Relaxed structures: MoReC2Se2

In MoReC2Se2, every Se atom was replaced by S or Te. Each began in the structure of MoReC2Se2, and the atoms and the lattice relaxed within its symmetry.

MoReC2Te2 (P2/m), held on the lattice of MoReC2Se2, relaxed in LDA (Quantum ESPRESSO):
{"group": "P2/m", "cell": {"a": 5.16, "b": 3.061, "c": 5.869, "beta": 104.7}, "sites": [["C", "2m", 0.2779, 0, 0.304], ["Mo", "1h", 0.5, 0.5, 0.5], ["Re", "1a", 0, 0, 0], ["Te", "2n", 0.2703, 0.5, 0.8134]]}
